Computed properties of YAl4BN6 (P3m1)

YAl4BN6 was derived from InAl4BN6 (P3m1; itself made from AlN by substitution) by replacing In by Y.

PBEsol: plane-wave DFT (VASP), gave the structure
HSE06@PBE: hybrid DFT (GPAW), at the PBEsol geometry
SevenNet-0: machine-learned potential, relaxed for itself

Computing times, on virtual CPUs of a shared server
Method | k-points | One run
PBEsol (VASP) | 10×10×2 | not given
HSE06@PBE (GPAW) | 6×6×1 | 2.6 min on 2 CPUs
SevenNet-0 | n/a | under 1 s on 1 CPU
One run is the wall time to compute the 12-atom cell from scratch, at fixed geometry with those k-points, plus any analysis of its bands, orbitals and charges, which differs between methods.

A machine-learned potential finds that this structure, once disturbed, distorts and gains at least 165 meV per atom.

Method | Band gap (eV) | Formation energy (eV/atom) | Volume per atom (Å³) | Harmonic-mean hole mass (m_e)
PBEsol | 2.04 | −1.164 | 10.78 | 0.73
HSE06@PBE | 3.20 | n/a | n/a | n/a
SevenNet-0 | n/a | −1.092 | 10.95 | n/a

In PBEsol the valence edge is mainly N p. mBJ in the program VASP has no result, as it failed a test of convergence.

At 0 K, SevenNet-0 finds it unstable against strain.

The crystal is trigonal (P3m1). Its primitive cell in extended XYZ format, in Å:
12
Lattice="3.1197 0 0 -1.5598 2.7017 0 0 0 15.3446" pbc="T T T"
B 0 0 7.533
N 0 0 4.532
N 1.56 0.901 2.035
N 0 0 9.007
N 1.56 0.901 7.046
N 0 0 14.887
N 1.56 0.901 12.365
Al 0 0 2.64
Al 1.56 0.901 5.136
Al 0 0 12.995
Al 1.56 0.901 0.143
Y 1.56 0.901 10.066

Y has 4 N at 2.09 to 2.30 Å; Al has 4 N at 1.89 to 1.91 Å; B has 4 N at 1.47 to 1.87 Å.